Relaxed structures: InTaO4

In strained InTaO4, one In atom in 4 was replaced by Si, Ge or Sn. All runs used one cell of 24 atoms, in which the atoms and the lattice normal to the strained plane relaxed.

InTaO4 (Cmmm), under +2% of biaxial strain in the (100) plane ({110} on the underlying tetragonal axes), relaxed in PBE (VASP):
{"group": "Cmmm", "cell": {"a": 6.782, "b": 7.239, "c": 3.229}, "sites": [["In", "2c", 0, 0.5, 0.5], ["O", "4g", 0.2084, 0.5, 0], ["O", "4j", 0, 0.1759, 0.5], ["Ta", "2a", 0, 0, 0]]}

Si substituting for In in InTaO4 (Cmmm), under +2% of biaxial strain in the (100) plane ({110} on the underlying tetragonal axes), 1 in 4, spin-polarized, relaxed in PBE (VASP):
{"group": "Immm", "cell": {"a": 6.582, "b": 7.239, "c": 12.915}, "sites": [["In", "2b", 0, 0.5, 0.5], ["In", "4j", 0, 0.5, 0.2429], ["O", "4g", 0, 0.1953, 0], ["O", "4h", 0, 0.1804, 0.5], ["O", "8l", 0, 0.1766, 0.259], ["O", "8m", 0.1868, 0.5, 0.1012], ["O", "8m", 0.2061, 0.5, 0.3707], ["Si", "2d", 0, 0.5, 0], ["Ta", "4i", 0, 0, 0.1177], ["Ta", "4i", 0, 0, 0.3774]]}

Ge substituting for In in InTaO4 (Cmmm), under +2% of biaxial strain in the (100) plane ({110} on the underlying tetragonal axes), 1 in 4, relaxed in PBE (VASP):
{"group": "Immm", "cell": {"a": 6.725, "b": 7.239, "c": 12.915}, "sites": [["Ge", "2d", 0, 0.5, 0], ["In", "2b", 0, 0.5, 0.5], ["In", "4j", 0, 0.5, 0.2475], ["O", "4g", 0, 0.1797, 0], ["O", "4h", 0, 0.1771, 0.5], ["O", "8l", 0, 0.1757, 0.2524], ["O", "8m", 0.2015, 0.5, 0.1172], ["O", "8m", 0.2078, 0.5, 0.3739], ["Ta", "4i", 0, 0, 0.1236], ["Ta", "4i", 0, 0, 0.3758]]}

Sn substituting for In in InTaO4 (Cmmm), under +2% of biaxial strain in the (100) plane ({110} on the underlying tetragonal axes), 1 in 4, spin-polarized, relaxed in PBE (VASP):
{"group": "Immm", "cell": {"a": 6.801, "b": 7.239, "c": 12.915}, "sites": [["In", "2b", 0, 0.5, 0.5], ["In", "4j", 0, 0.5, 0.2517], ["O", "4g", 0, 0.183, 0], ["O", "4h", 0, 0.1759, 0.5], ["O", "8l", 0, 0.177, 0.2515], ["O", "8m", 0.2064, 0.5, 0.1246], ["O", "8m", 0.2098, 0.5, 0.3759], ["Sn", "2d", 0, 0.5, 0], ["Ta", "4i", 0, 0, 0.1242], ["Ta", "4i", 0, 0, 0.3743]]}
